Relaxed structures: Ba3V2O8

The amount of Zr in Ba3V2O8 was varied, by putting it in place of one Ba atom (6-fold site) in cells of 52 and 26 atoms. In each cell the atoms and the lattice relaxed.

Ba3V2O8 (R-3m), relaxed in r2SCAN+D3(BJ)-ATM:
{"group": "R-3m", "cell": {"a": 5.767, "c": 21.302}, "sites": [["Ba", "3a", 0, 0, 0], ["Ba", "6c", 0, 0, 0.205], ["O", "6c", 0, 0, 0.3275], ["O", "18h", 0.0105, 0.5053, 0.2323], ["V", "6c", 0, 0, 0.4071]]}

Ba3V2O8 (R-3m), relaxed in LC-ωPBE:
{"group": "R-3m", "cell": {"a": 5.777, "c": 21.263}, "sites": [["Ba", "3a", 0, 0, 0], ["Ba", "6c", 0, 0, 0.205], ["O", "6c", 0, 0, 0.3284], ["O", "18h", 0.0138, 0.5069, 0.2327], ["V", "6c", 0, 0, 0.4072]]}

Zr substituting for Ba (6-fold site) in Ba3V2O8 (R-3m), 8.33% Zr, spin-polarized, relaxed in HSE06 (doubtful: the cell's symmetry or starting geometry may have kept it from a lower structure):
{"group": "R-3m", "cell": {"a": 11.603, "c": 20.896}, "sites": [["Ba", "6c", 0, 0, 0.2061], ["Ba", "9e", 0, 0.5, 0], ["Ba", "18h", 0.0043, 0.5022, 0.2049], ["O", "6c", 0, 0, 0.3249], ["O", "18h", 0.0454, 0.5227, 0.3235], ["O", "18h", 0.0794, 0.1588, 0.4345], ["O", "18h", 0.0801, 0.1602, 0.9303], ["O", "36i", 0.011, 0.2594, 0.7695], ["V", "6c", 0, 0, 0.4058], ["V", "18h", 0.0031, 0.5016, 0.4005], ["Zr", "3a", 0, 0, 0]]}

Zr substituting for Ba (6-fold site) in Ba3V2O8 (R-3m), 8.33% Zr, spin-polarized, relaxed in PBEsol (doubtful: the cell's symmetry or starting geometry may have kept it from a lower structure):
{"group": "R-3m", "cell": {"a": 11.491, "c": 20.74}, "sites": [["Ba", "6c", 0, 0, 0.2032], ["Ba", "9e", 0, 0.5, 0], ["Ba", "18h", 0.005, 0.5025, 0.2051], ["O", "6c", 0, 0, 0.3229], ["O", "18h", 0.0484, 0.5242, 0.3234], ["O", "18h", 0.0799, 0.1599, 0.9289], ["O", "18h", 0.0805, 0.1611, 0.4348], ["O", "36i", 0.0078, 0.2568, 0.7708], ["V", "6c", 0, 0, 0.405], ["V", "18h", 0.0048, 0.5024, 0.4016], ["Zr", "3a", 0, 0, 0]]}

Zr substituting for Ba (6-fold site) in Ba3V2O8 (R-3m), 8.33% Zr, spin-polarized, relaxed in r2SCAN (doubtful: the cell's symmetry or starting geometry may have kept it from a lower structure):
{"group": "R-3m", "cell": {"a": 11.589, "c": 20.929}, "sites": [["Ba", "6c", 0, 0, 0.204], ["Ba", "9e", 0, 0.5, 0], ["Ba", "18h", 0.0043, 0.5022, 0.205], ["O", "6c", 0, 0, 0.3239], ["O", "18h", 0.0469, 0.5234, 0.3236], ["O", "18h", 0.0799, 0.1598, 0.4346], ["O", "18h", 0.0799, 0.1598, 0.9296], ["O", "36i", 0.0096, 0.2581, 0.7703], ["V", "6c", 0, 0, 0.4053], ["V", "18h", 0.004, 0.502, 0.4011], ["Zr", "3a", 0, 0, 0]]}

Zr substituting for Ba (6-fold site) in Ba3V2O8 (R-3m), 8.33% Zr, spin-polarized, relaxed in r2SCAN+D3(BJ)-ATM (doubtful: the cell's symmetry or starting geometry may have kept it from a lower structure):
{"group": "R-3m", "cell": {"a": 11.548, "c": 20.863}, "sites": [["Ba", "6c", 0, 0, 0.203], ["Ba", "9e", 0, 0.5, 0], ["Ba", "18h", 0.0044, 0.5022, 0.2049], ["O", "6c", 0, 0, 0.3234], ["O", "18h", 0.047, 0.5235, 0.3236], ["O", "18h", 0.0798, 0.1596, 0.9292], ["O", "18h", 0.0801, 0.1601, 0.4345], ["O", "36i", 0.0091, 0.2577, 0.7705], ["V", "6c", 0, 0, 0.405], ["V", "18h", 0.0043, 0.5021, 0.4013], ["Zr", "3a", 0, 0, 0]]}

Zr substituting for Ba (6-fold site) in Ba3V2O8 (R-3m), 8.33% Zr, spin-polarized, relaxed in LC-ωPBE (doubtful: the cell's symmetry or starting geometry may have kept it from a lower structure):
{"group": "R-3m", "cell": {"a": 11.529, "c": 20.987}, "sites": [["Ba", "6c", 0, 0, 0.2012], ["Ba", "9e", 0, 0.5, 0], ["Ba", "18h", 0.0022, 0.5011, 0.2058], ["O", "6c", 0, 0, 0.3256], ["O", "18h", 0.0302, 0.5151, 0.3269], ["O", "18h", 0.0797, 0.1595, 0.4336], ["O", "18h", 0.0832, 0.1664, 0.9139], ["O", "36i", 0.0093, 0.2568, 0.7697], ["V", "6c", 0, 0, 0.4054], ["V", "18h", 0.0019, 0.5009, 0.4047], ["Zr", "3a", 0, 0, 0]]}

Zr substituting for Ba (6-fold site) in Ba3V2O8 (R-3m), 16.7% Zr, spin-polarized, relaxed in HSE06 (doubtful: the cells may differ in a second way, such as a distortion that only some of them made, so their differences needn't come from the stated change):
26
Lattice="-3.0163 5.09 0.3219 2.7937 4.9598 -0.1385 1.1502 -3.6009 -14.3349" pbc="T T T"
O 1.613 3.205 -14.06
Zr 2.889 1.417 -13.622
V 0.384 -0.305 -13.012
O -1.19 0.723 -12.63
O 0.707 -1.944 -12.181
O 1.727 0.89 -12.075
Ba 0.273 3.133 -11.593
Ba 0.212 6.621 -9.641
O 1.774 4.118 -9.484
O 0.368 1.543 -9.191
O -1.258 4.202 -8.976
V 0.377 -0.096 -8.715
Ba 0.492 3.352 -7.072
O 0.359 6.38 -7.079
O 0.306 -0.243 -7.032
V 0.472 6.551 -5.409
O 2.12 2.281 -5.142
O -0.9 2.425 -4.851
O 0.557 4.981 -4.737
Ba 0.658 -0.149 -4.459
Ba 0.595 3.226 -2.583
O 0.721 8.098 -2.227
O -0.941 5.975 -2.041
O 1.795 5.545 -1.572
V 0.468 6.638 -1.459
O 0.51 3.522 -0.046

Zr substituting for Ba (6-fold site) in Ba3V2O8 (R-3m), 16.7% Zr, spin-polarized, relaxed in PBEsol (doubtful: the cells may differ in a second way, such as a distortion that only some of them made, so their differences needn't come from the stated change):
26
Lattice="-2.9725 4.9995 0.2752 2.7748 4.8853 -0.137 1.0234 -3.4803 -14.1895" pbc="T T T"
O 1.568 3.242 -13.891
Zr 2.805 1.453 -13.539
V 0.314 -0.294 -12.912
O -1.181 0.794 -12.561
O 0.603 -1.871 -12.002
O 1.648 0.868 -11.981
Ba 0.214 3.121 -11.499
Ba 0.168 6.531 -9.603
O 1.691 4.074 -9.42
O 0.31 1.58 -9.154
O -1.261 4.135 -8.945
V 0.318 -0.059 -8.644
O 0.222 6.333 -7.06
Ba 0.456 3.322 -7.024
O 0.216 -0.178 -6.944
V 0.394 6.495 -5.378
O 2.001 2.316 -5.018
O -0.943 2.446 -4.842
O 0.495 4.918 -4.708
Ba 0.574 -0.096 -4.382
Ba 0.55 3.192 -2.601
O 0.68 8.017 -2.256
O -0.976 5.855 -2.007
O 1.794 5.444 -1.604
V 0.448 6.552 -1.462
O 0.569 3.382 -0.063

Zr substituting for Ba (6-fold site) in Ba3V2O8 (R-3m), 16.7% Zr, spin-polarized, relaxed in r2SCAN (doubtful: the cells may differ in a second way, such as a distortion that only some of them made, so their differences needn't come from the stated change):
26
Lattice="-2.982 5.0601 0.2654 2.8049 4.9568 -0.1267 0.9673 -3.5254 -14.2696" pbc="T T T"
O 1.486 3.252 -13.99
Zr 2.771 1.473 -13.593
V 0.265 -0.27 -12.986
O -1.279 0.782 -12.602
O 0.548 -1.887 -12.113
O 1.62 0.91 -12.043
Ba 0.175 3.19 -11.548
Ba 0.163 6.623 -9.669
O 1.708 4.13 -9.443
O 0.285 1.578 -9.192
O -1.282 4.203 -9.027
V 0.308 -0.065 -8.694
Ba 0.42 3.352 -7.06
O 0.249 6.447 -7.092
O 0.248 -0.191 -6.992
V 0.385 6.576 -5.407
O 2.002 2.345 -5.047
O -0.98 2.436 -4.85
O 0.457 4.988 -4.756
Ba 0.551 -0.104 -4.39
Ba 0.546 3.226 -2.616
O 0.652 8.113 -2.228
O -0.952 5.916 -2.03
O 1.818 5.562 -1.651
V 0.458 6.625 -1.47
O 0.586 3.478 -0.077

Zr substituting for Ba (6-fold site) in Ba3V2O8 (R-3m), 16.7% Zr, spin-polarized, relaxed in r2SCAN+D3(BJ)-ATM (doubtful: the cells may differ in a second way, such as a distortion that only some of them made, so their differences needn't come from the stated change):
26
Lattice="-2.9649 5.0407 0.2481 2.7965 4.9426 -0.1224 0.9118 -3.4963 -14.2029" pbc="T T T"
O 1.433 3.259 -13.921
Zr 2.727 1.486 -13.54
V 0.228 -0.254 -12.933
O -1.307 0.798 -12.54
O 0.505 -1.865 -12.059
O 1.578 0.919 -11.992
Ba 0.143 3.199 -11.494
Ba 0.148 6.607 -9.649
O 1.68 4.122 -9.398
O 0.266 1.58 -9.158
O -1.289 4.187 -9.015
V 0.288 -0.06 -8.658
O 0.235 6.445 -7.078
O 0.24 -0.184 -6.958
Ba 0.385 3.343 -7.034
V 0.358 6.563 -5.391
O 1.96 2.35 -5.014
O -0.998 2.426 -4.824
O 0.422 4.975 -4.746
Ba 0.514 -0.088 -4.357
Ba 0.522 3.222 -2.614
O 0.618 8.101 -2.215
O -0.959 5.885 -2.02
O 1.814 5.558 -1.662
V 0.445 6.608 -1.465
O 0.605 3.463 -0.09

Zr substituting for Ba (6-fold site) in Ba3V2O8 (R-3m), 16.7% Zr, spin-polarized, relaxed in LC-ωPBE (doubtful: the cells may differ in a second way, such as a distortion that only some of them made, so their differences needn't come from the stated change):
26
Lattice="-2.9898 5.0643 0.2922 2.7909 4.9476 -0.1247 1.034 -3.5655 -14.2831" pbc="T T T"
O 1.522 3.185 -14.005
Zr 2.795 1.428 -13.578
V 0.303 -0.294 -12.984
O -1.263 0.73 -12.588
O 0.615 -1.92 -12.145
O 1.65 0.889 -12.04
Ba 0.213 3.155 -11.552
Ba 0.177 6.606 -9.648
O 1.735 4.106 -9.429
O 0.313 1.541 -9.184
O -1.28 4.195 -8.977
V 0.331 -0.083 -8.689
Ba 0.441 3.317 -7.055
O 0.304 6.442 -7.06
O 0.27 -0.195 -7.009
V 0.416 6.547 -5.394
O 2.052 2.303 -5.075
O -0.948 2.396 -4.824
O 0.476 4.968 -4.762
Ba 0.589 -0.124 -4.416
Ba 0.56 3.221 -2.599
O 0.658 8.082 -2.197
O -0.924 5.913 -2.03
O 1.808 5.559 -1.617
V 0.459 6.61 -1.46
O 0.55 3.5 -0.066
